Relaxed structures: GaAlN2

One point defect at a time was put into strained GaAlN2: N vacancy (site 1 of 4); Al vacancy (site 1 of 2). The perfect cell has 32 atoms. Its lattice was held, and the atoms relaxed.

GaAlN2 (Cm), under -3.6% of biaxial strain in the (100) plane ({0001} on the underlying hexagonal axes), relaxed in PBE:
{"group": "Cm", "cell": {"a": 11.721, "b": 3.06, "c": 5.293, "beta": 116.84}, "sites": [["Al", "2a", 0.0033, 0.5, 0.8379], ["Al", "2a", 0.2505, 0, 0.9184], ["Ga", "2a", 0.0022, 0, 0.3333], ["Ga", "2a", 0.2551, 0.5, 0.4215], ["N", "2a", 0.1861, 0.5, 0.0138], ["N", "2a", 0.1883, 0, 0.5276], ["N", "2a", 0.4325, 0, 0.0914], ["N", "2a", 0.442, 0.5, 0.616]]}

A neutral N vacancy (site 1 of 4) in GaAlN2 (Cm), under -3.6% of biaxial strain in the (100) plane ({0001} on the underlying hexagonal axes), 32-atom cell, spin-polarized, relaxed in PBE:
31
Lattice="-5.2934 3.0597 0.0005 5.2934 3.0597 -0.0005 0.0009 3.0597 -10.4582" pbc="T T T"
N -1.728 6.114 -9.855
N 3.565 6.124 -9.855
N 0.84 4.589 -9.746
N 0.835 7.649 -9.745
Ga -1.776 6.119 -7.898
Ga 3.518 6.119 -7.899
Al 0.878 4.589 -7.845
Al 0.87 7.649 -7.843
N -0.862 4.589 -7.201
N -3.571 6.114 -7.161
N 1.723 6.125 -7.162
N -0.87 7.649 -7.211
Al 1.757 3.06 -5.259
Ga -0.915 4.589 -5.261
Al 1.757 6.119 -5.259
Ga 4.549 4.589 -5.239
N 0.897 4.589 -4.608
N -1.809 3.05 -4.529
N -1.809 6.129 -4.529
Ga 0.916 1.53 -2.736
Al -1.752 3.058 -2.62
Al 3.541 3.061 -2.62
Ga 0.875 4.589 -2.647
N -0.889 1.53 -1.963
N -3.491 3.054 -1.964
N 1.803 3.065 -1.965
N -0.916 4.589 -1.939
Al -0.873 1.53 -0.046
Ga -3.544 3.058 -0.019
Ga 1.749 3.062 -0.019
Al -0.882 4.589 -0.027

A neutral Al vacancy (site 1 of 2) in GaAlN2 (Cm), under -3.6% of biaxial strain in the (100) plane ({0001} on the underlying hexagonal axes), 32-atom cell, spin-polarized, relaxed in PBE:
31
Lattice="-5.2934 3.0597 0.0005 5.2934 3.0597 -0.0005 0.0009 3.0597 -10.4582" pbc="T T T"
Ga -3.538 6.119 -10.453
N 3.569 6.119 -9.856
N 0.838 4.604 -9.762
N -1.718 6.119 -9.844
N 0.838 7.635 -9.762
Al 0.867 4.622 -7.858
Ga -1.752 6.119 -7.887
Ga 3.53 6.119 -7.913
Al 0.867 7.616 -7.858
N -3.573 6.119 -7.449
N -0.858 4.585 -7.199
N 1.744 6.119 -7.184
N -0.858 7.654 -7.199
Ga -0.906 4.57 -5.27
Ga 4.387 4.609 -5.27
Al 1.813 6.119 -5.298
N -4.451 4.446 -4.558
N 0.842 4.733 -4.558
N -1.801 3.06 -4.513
N -1.652 6.119 -4.454
Ga 0.882 1.525 -2.655
Ga 0.882 4.595 -2.655
Al -1.758 3.06 -2.602
Al 3.557 3.06 -2.582
N 1.801 3.06 -1.98
N -0.909 1.54 -1.919
N -3.491 3.06 -1.933
N -0.909 4.579 -1.919
Al -0.878 1.534 -0.03
Ga 1.758 3.06 -0.035
Al -0.878 4.585 -0.03
